Relaxed structures: Cu2HgSiS4

In Cu2HgSiS4, every S atom was replaced by O or Te. Each began in the structure of Cu2HgSiS4, and the atoms and the lattice relaxed within its symmetry.

Cu2HgSiS4 (Pmn21), relaxed in r2SCAN (VASP):
{"group": "Pmn2_1", "cell": {"a": 7.613, "b": 6.448, "c": 6.267}, "sites": [["Cu", "4b", 0.2486, 0.8265, 0.0011], ["Hg", "2a", 0, 0.6519, 0.5065], ["S", "2a", 0, 0.2875, 0.3362], ["S", "2a", 0, 0.6418, 0.9126], ["S", "4b", 0.2225, 0.1592, 0.8651], ["Si", "2a", 0, 0.3184, 0.9958]]}

Cu2HgSiS4 (Pmn21), relaxed in SOGGA (VASP):
{"group": "Pmn2_1", "cell": {"a": 7.519, "b": 6.373, "c": 6.198}, "sites": [["Cu", "4b", 0.2485, 0.8269, 0.0019], ["Hg", "2a", 0, 0.6487, 0.5057], ["S", "2a", 0, 0.2856, 0.3397], ["S", "2a", 0, 0.647, 0.911], ["S", "4b", 0.2255, 0.1574, 0.8641], ["Si", "2a", 0, 0.3196, 0.995]]}

Cu2HgSiS4 (Pmn21), relaxed in LDA (SIESTA):
{"group": "Pmn2_1", "cell": {"a": 7.504, "b": 6.355, "c": 6.17}, "sites": [["Cu", "4b", 0.2484, 0.8267, 0.0014], ["Hg", "2a", 0, 0.6499, 0.5037], ["S", "2a", 0, 0.2859, 0.3426], ["S", "2a", 0, 0.649, 0.9102], ["S", "4b", 0.2262, 0.157, 0.8642], ["Si", "2a", 0, 0.3206, 0.9958]]}

Cu2HgSiO4 (Pmn21), relaxed in PBEsol (VASP):
{"group": "Pmn2_1", "cell": {"a": 6.442, "b": 5.141, "c": 5.721}, "sites": [["Cu", "4b", 0.1996, 0.1972, 0.5153], ["Hg", "2a", 0, 0.6614, 0.5368], ["O", "2a", 0, 0.2285, 0.2599], ["O", "2a", 0, 0.6287, 0.9533], ["O", "4b", 0.2072, 0.174, 0.8592], ["Si", "2a", 0, 0.3084, 0.9845]]}

Cu2HgSiO4 (Pmn21), relaxed in SOGGA (VASP):
{"group": "Pmn2_1", "cell": {"a": 6.429, "b": 5.096, "c": 5.72}, "sites": [["Cu", "4b", 0.1983, 0.1971, 0.5155], ["Hg", "2a", 0, 0.6648, 0.5394], ["O", "2a", 0, 0.2291, 0.2591], ["O", "2a", 0, 0.633, 0.9537], ["O", "4b", 0.2075, 0.1746, 0.8582], ["Si", "2a", 0, 0.3099, 0.9839]]}

Cu2HgSiTe4 (Pmn21), relaxed in SOGGA (VASP):
{"group": "Pmn2_1", "cell": {"a": 8.542, "b": 7.245, "c": 6.968}, "sites": [["Cu", "4b", 0.2481, 0.8282, 0.0008], ["Hg", "2a", 0, 0.6512, 0.4998], ["Si", "2a", 0, 0.3274, 0.9953], ["Te", "2a", 0, 0.2911, 0.3594], ["Te", "2a", 0, 0.6655, 0.901], ["Te", "4b", 0.2345, 0.1535, 0.8632]]}

Cu2HgSiTe4 (Pmn21), relaxed in LDA (SIESTA):
{"group": "Pmn2_1", "cell": {"a": 8.558, "b": 7.247, "c": 6.975}, "sites": [["Cu", "4b", 0.2481, 0.8264, 0.0013], ["Hg", "2a", 0, 0.654, 0.4977], ["Si", "2a", 0, 0.3272, 0.9958], ["Te", "2a", 0, 0.2939, 0.3601], ["Te", "2a", 0, 0.6647, 0.8987], ["Te", "4b", 0.2351, 0.1533, 0.8644]]}
